Relaxed structures: Ba2SeS2

In Ba2SeS2, every Ba atom was replaced by Ca or Sr. Each began in the structure of Ba2SeS2, and the atoms and the lattice relaxed within its symmetry.

Ba2SeS2 (C2/m), relaxed in r2SCAN (our DFT code):
{"group": "C2/m", "cell": {"a": 8.108, "b": 6.063, "c": 6.472, "beta": 100.03}, "sites": [["Ba", "4i", 0.176, 0.5, 0.2394], ["S", "4i", 0.219, 0.5, 0.7343], ["Se", "2a", 0, 0, 0]]}

Ba2SeS2 (C2/m), relaxed in LDA (VASP):
{"group": "C2/m", "cell": {"a": 7.932, "b": 5.9, "c": 6.303, "beta": 100.24}, "sites": [["Ba", "4i", 0.1732, 0.5, 0.2379], ["S", "4i", 0.217, 0.5, 0.7337], ["Se", "2a", 0, 0, 0]]}

Ba2SeS2 (C2/m), relaxed in r2SCAN+D4 (our DFT code):
{"group": "C2/m", "cell": {"a": 8.076, "b": 6.04, "c": 6.451, "beta": 100.1}, "sites": [["Ba", "4i", 0.1757, 0.5, 0.2394], ["S", "4i", 0.2186, 0.5, 0.7336], ["Se", "2a", 0, 0, 0]]}

Ca2SeS2 (C2/m), unstable to distortion according to a learned potential, relaxed in PBEsol (our DFT code):
{"group": "C2/m", "cell": {"a": 7.492, "b": 5.403, "c": 5.789, "beta": 99.76}, "sites": [["Ca", "4i", 0.1821, 0.5, 0.2386], ["S", "4i", 0.1992, 0.5, 0.7215], ["Se", "2a", 0, 0, 0]]}

Ca2SeS2 (C2/m), unstable to distortion according to a learned potential, relaxed in LDA (VASP):
{"group": "C2/m", "cell": {"a": 7.418, "b": 5.333, "c": 5.718, "beta": 99.78}, "sites": [["Ca", "4i", 0.1813, 0.5, 0.2377], ["S", "4i", 0.1976, 0.5, 0.7204], ["Se", "2a", 0, 0, 0]]}

Sr2SeS2 (C2/m), relaxed in PBEsol (our DFT code):
{"group": "C2/m", "cell": {"a": 7.74, "b": 5.674, "c": 6.074, "beta": 99.82}, "sites": [["S", "4i", 0.2074, 0.5, 0.7291], ["Se", "2a", 0, 0, 0], ["Sr", "4i", 0.1795, 0.5, 0.24]]}

Sr2SeS2 (C2/m), relaxed in LDA (VASP):
{"group": "C2/m", "cell": {"a": 7.68, "b": 5.617, "c": 6.019, "beta": 99.87}, "sites": [["S", "4i", 0.2063, 0.5, 0.7283], ["Se", "2a", 0, 0, 0], ["Sr", "4i", 0.1787, 0.5, 0.2396]]}

Sr2SeS2 (C2/m), relaxed in r2SCAN+D4 (our DFT code):
{"group": "C2/m", "cell": {"a": 7.796, "b": 5.731, "c": 6.135, "beta": 99.57}, "sites": [["S", "4i", 0.2087, 0.5, 0.7277], ["Se", "2a", 0, 0, 0], ["Sr", "4i", 0.1794, 0.5, 0.24]]}

Sr2SeS2 (C2/m), held on the lattice of Ba2SeS2, relaxed in r2SCAN (our DFT code):
{"group": "C2/m", "cell": {"a": 8.107, "b": 6.063, "c": 6.472, "beta": 100.04}, "sites": [["S", "4i", 0.2122, 0.5, 0.7306], ["Se", "2a", 0, 0, 0], ["Sr", "4i", 0.1864, 0.5, 0.2415]]}

Sr2SeS2 (C2/m), held on the lattice of Ba2SeS2, relaxed in PBEsol (our DFT code):
{"group": "C2/m", "cell": {"a": 7.999, "b": 5.96, "c": 6.364, "beta": 100.15}, "sites": [["S", "4i", 0.2109, 0.5, 0.7319], ["Se", "2a", 0, 0, 0], ["Sr", "4i", 0.185, 0.5, 0.2409]]}

Sr2SeS2 (C2/m), held on the lattice of Ba2SeS2, relaxed in LDA (VASP):
{"group": "C2/m", "cell": {"a": 7.932, "b": 5.9, "c": 6.303, "beta": 100.24}, "sites": [["S", "4i", 0.2093, 0.5, 0.7313], ["Se", "2a", 0, 0, 0], ["Sr", "4i", 0.1836, 0.5, 0.241]]}
